Relaxed structures: HfFe4Al8

Hydrostatic pressure was applied to HfFe4Al8. The atoms and the lattice relaxed at each pressure.

HfFe4Al8 (I4/mmm), spin-polarized, relaxed in PBEsol (VASP):
{"group": "I4/mmm", "cell": {"a": 8.492, "c": 4.925}, "sites": [["Al", "8i", 0, 0.3372, 0], ["Al", "8j", 0, 0.2163, 0.5], ["Fe", "8f", 0.25, 0.25, 0.25], ["Hf", "2a", 0, 0, 0]]}

HfFe4Al8 (I4/mmm), spin-polarized, relaxed in LDA (our DFT code):
{"group": "I4/mmm", "cell": {"a": 8.396, "c": 4.883}, "sites": [["Al", "8i", 0, 0.3365, 0], ["Al", "8j", 0, 0.2166, 0.5], ["Fe", "8f", 0.25, 0.25, 0.25], ["Hf", "2a", 0, 0, 0]]}

HfFe4Al8 (I4/mmm), at 2.5 GPa, spin-polarized, relaxed in PBEsol (VASP):
{"group": "I4/mmm", "cell": {"a": 8.446, "c": 4.897}, "sites": [["Al", "8i", 0, 0.3377, 0], ["Al", "8j", 0, 0.2162, 0.5], ["Fe", "8f", 0.25, 0.25, 0.25], ["Hf", "2a", 0, 0, 0]]}

HfFe4Al8 (I4/mmm), at 2.5 GPa, spin-polarized, relaxed in LDA (our DFT code):
{"group": "I4/mmm", "cell": {"a": 8.353, "c": 4.858}, "sites": [["Al", "8i", 0, 0.337, 0], ["Al", "8j", 0, 0.2165, 0.5], ["Fe", "8f", 0.25, 0.25, 0.25], ["Hf", "2a", 0, 0, 0]]}

HfFe4Al8 (I4/mmm), at 2.5 GPa, spin-polarized, relaxed in r2SCAN (our DFT code) (doubtful):
{"group": "I4/mmm", "cell": {"a": 8.517, "c": 4.914}, "sites": [["Al", "8i", 0, 0.339, 0], ["Al", "8j", 0, 0.2155, 0.5], ["Fe", "8f", 0.25, 0.25, 0.25], ["Hf", "2a", 0, 0, 0]]}

HfFe4Al8 (I4/mmm), at 5 GPa, spin-polarized, relaxed in PBEsol (VASP):
{"group": "I4/mmm", "cell": {"a": 8.403, "c": 4.871}, "sites": [["Al", "8i", 0, 0.3382, 0], ["Al", "8j", 0, 0.2161, 0.5], ["Fe", "8f", 0.25, 0.25, 0.25], ["Hf", "2a", 0, 0, 0]]}

HfFe4Al8 (I4/mmm), at 5 GPa, spin-polarized, relaxed in LDA (our DFT code):
{"group": "I4/mmm", "cell": {"a": 8.313, "c": 4.834}, "sites": [["Al", "8i", 0, 0.3375, 0], ["Al", "8j", 0, 0.2164, 0.5], ["Fe", "8f", 0.25, 0.25, 0.25], ["Hf", "2a", 0, 0, 0]]}

HfFe4Al8 (I4/mmm), at 7.5 GPa, spin-polarized, relaxed in PBEsol (VASP):
{"group": "I4/mmm", "cell": {"a": 8.362, "c": 4.847}, "sites": [["Al", "8i", 0, 0.3386, 0], ["Al", "8j", 0, 0.216, 0.5], ["Fe", "8f", 0.25, 0.25, 0.25], ["Hf", "2a", 0, 0, 0]]}

HfFe4Al8 (I4/mmm), at 7.5 GPa, spin-polarized, relaxed in LDA (our DFT code):
{"group": "I4/mmm", "cell": {"a": 8.275, "c": 4.812}, "sites": [["Al", "8i", 0, 0.3378, 0], ["Al", "8j", 0, 0.2163, 0.5], ["Fe", "8f", 0.25, 0.25, 0.25], ["Hf", "2a", 0, 0, 0]]}

HfFe4Al8 (I4/mmm), at 7.5 GPa, spin-polarized, relaxed in r2SCAN (our DFT code) (doubtful):
{"group": "I4/mmm", "cell": {"a": 8.425, "c": 4.864}, "sites": [["Al", "8i", 0, 0.3396, 0], ["Al", "8j", 0, 0.2154, 0.5], ["Fe", "8f", 0.25, 0.25, 0.25], ["Hf", "2a", 0, 0, 0]]}

HfFe4Al8 (I4/mmm), at 10 GPa, spin-polarized, relaxed in PBEsol (VASP):
{"group": "I4/mmm", "cell": {"a": 8.324, "c": 4.825}, "sites": [["Al", "8i", 0, 0.339, 0], ["Al", "8j", 0, 0.2159, 0.5], ["Fe", "8f", 0.25, 0.25, 0.25], ["Hf", "2a", 0, 0, 0]]}

HfFe4Al8 (I4/mmm), at 10 GPa, spin-polarized, relaxed in LDA (our DFT code):
{"group": "I4/mmm", "cell": {"a": 8.239, "c": 4.792}, "sites": [["Al", "8i", 0, 0.3382, 0], ["Al", "8j", 0, 0.2162, 0.5], ["Fe", "8f", 0.25, 0.25, 0.25], ["Hf", "2a", 0, 0, 0]]}

HfFe4Al8 (I4/mmm), at 10 GPa, spin-polarized, relaxed in r2SCAN (our DFT code) (doubtful):
{"group": "I4/mmm", "cell": {"a": 8.384, "c": 4.841}, "sites": [["Al", "8i", 0, 0.3398, 0], ["Al", "8j", 0, 0.2154, 0.5], ["Fe", "8f", 0.25, 0.25, 0.25], ["Hf", "2a", 0, 0, 0]]}
